Computed properties of CuCoS2 (P63/mmc)

CuCoS2 was derived from AuCoS2 (P63/mmc) by replacing Au by Cu.

We optimised the atoms and lattice with plane-wave r2SCAN in VASP, keeping the symmetry. We then ran the hybrid HSE06 (VASP) on the result. For comparison we relaxed it with PBEsol (VASP).

Computing times, on virtual CPUs of a shared Intel Xeon server
Method | k-points | One run
r2SCAN (VASP) | 14×14×3 | not given
r2SCAN (GPAW) | 14×14×3 | 4.8 min on 4 CPUs
PBEsol (VASP) | 14×14×3 | not given
MS2 (GPAW) | 14×14×3 | 6.1 min on 2 CPUs
B3PW91 (VASP) | 8×8×2 | not given
HSE06 (VASP) | 8×8×2 | not given
PBEsol+DMFT (w2dynamics) | 12×12×2 | not given
One run is the wall time to compute the 8-atom cell from scratch, at fixed geometry with those k-points, plus any analysis of its bands, orbitals and charges, which differs between methods. DMFT's k-points and times are for primitive cells, which can have fewer atoms, and one run covers its bands and all the iterations of its loop.

The properties listed below are for a state with no moment on Co. The formation energy's elemental references include the S8 molecule.

The crystal is hexagonal (P63/mmc). Its primitive cell in POSCAR format:
CuCoS2
1.0
3.354 0 0
-1.677 2.9046 0
0 0 13.1718
S Co Cu
4 2 2
Direct
0.3333 0.6667 0.0875
0.6667 0.3333 0.9125
0.6667 0.3333 0.5875
0.3333 0.6667 0.4125
0 0 0
0 0 0.5
0.3333 0.6667 0.25
0.6667 0.3333 0.75

Co has 6 S at 2.25 Å.

At 0 K, the machine-learned potential MACE-MPA-0 finds it unstable, with imaginary vibration in a supercell of 32 atoms (down to 51i cm⁻¹).

Method | Band gap (eV) | Formation energy (eV/atom) | Volume per atom (Å³) | Harmonic-mean hole mass (m_e)
r2SCAN | 0.50 | −0.406 | 16.04 | 0.99
HSE06 | 1.23 | n/a | n/a | n/a
PBEsol | 0.15 | −0.356 | 15.52 | n/a

In r2SCAN the gap is indirect; the valence edge is mainly S p and Cu d; the conduction edge is mainly Co d. The hybrid B3PW91 in the program VASP disagrees on the band gap, giving 1.55 eV. LMBJ in the program VASP has no result, as it failed a test of convergence. Dynamical mean-field theory (PBEsol+DMFT in w2dynamics; U = 7.3 eV and J = 0.88 eV on Co d; a static U of 3 eV on S p) describes the paramagnet at 600 K. Such results depend on U and J, and a gap is typically 0.6 eV off. The paramagnet is an insulator, whose states are 40% Co d just below the gap and 51% just above. It has a gap of about 0.3 eV and no large unscreened d moment.